Relaxed structures: Re

Films of Re with (11-20) faces were cut to different thicknesses. Each has the bulk's composition, and bare surfaces. The in-plane lattice was held at the bulk's, and all atoms relaxed.

The (11-20) surface of Re (P63/mmc), 5.5 Å film, relaxed in PBE (VASP):
8
Lattice="4.4809 0 0 0 4.8051 0 0 0 17.1593" pbc="T T F"
Re 3.361 0.631 6.676
Re 1.12 4.174 6.676
Re 1.12 1.659 7.845
Re 3.361 3.146 7.845
Re 3.361 0.743 9.315
Re 1.12 4.062 9.315
Re 1.12 1.771 10.484
Re 3.361 3.034 10.484

The (11-20) surface of Re (P63/mmc), 6.9 Å film, relaxed in PBE (VASP):
10
Lattice="4.4809 0 0 0 4.8051 0 0 0 18.5458" pbc="T T F"
Re 3.361 0.671 6.633
Re 1.12 4.134 6.633
Re 1.12 1.585 7.845
Re 3.361 3.22 7.845
Re 3.361 0.805 9.273
Re 1.12 4 9.273
Re 1.12 1.585 10.7
Re 3.361 3.22 10.7
Re 3.361 0.671 11.913
Re 1.12 4.134 11.913

The (11-20) surface of Re (P63/mmc), 8.3 Å film, relaxed in PBE (VASP):
12
Lattice="4.4809 0 0 0 4.8051 0 0 0 19.9322" pbc="T T F"
Re 3.361 0.697 6.664
Re 1.12 4.109 6.664
Re 1.12 1.572 7.8
Re 3.361 3.233 7.8
Re 3.361 0.78 9.267
Re 1.12 4.025 9.267
Re 1.12 1.622 10.665
Re 3.361 3.183 10.665
Re 3.361 0.83 12.132
Re 1.12 3.975 12.132
Re 1.12 1.706 13.268
Re 3.361 3.099 13.268

The (11-20) surface of Re (P63/mmc), 9.7 Å film, relaxed in PBE (VASP):
14
Lattice="4.4809 0 0 0 4.8051 0 0 0 21.3187" pbc="T T F"
Re 3.361 0.68 6.655
Re 1.12 4.125 6.655
Re 1.12 1.574 7.818
Re 3.361 3.231 7.818
Re 3.361 0.799 9.251
Re 1.12 4.006 9.251
Re 1.12 1.612 10.659
Re 3.361 3.193 10.659
Re 3.361 0.799 12.068
Re 1.12 4.006 12.068
Re 1.12 1.574 13.5
Re 3.361 3.231 13.5
Re 3.361 0.68 14.664
Re 1.12 4.125 14.664
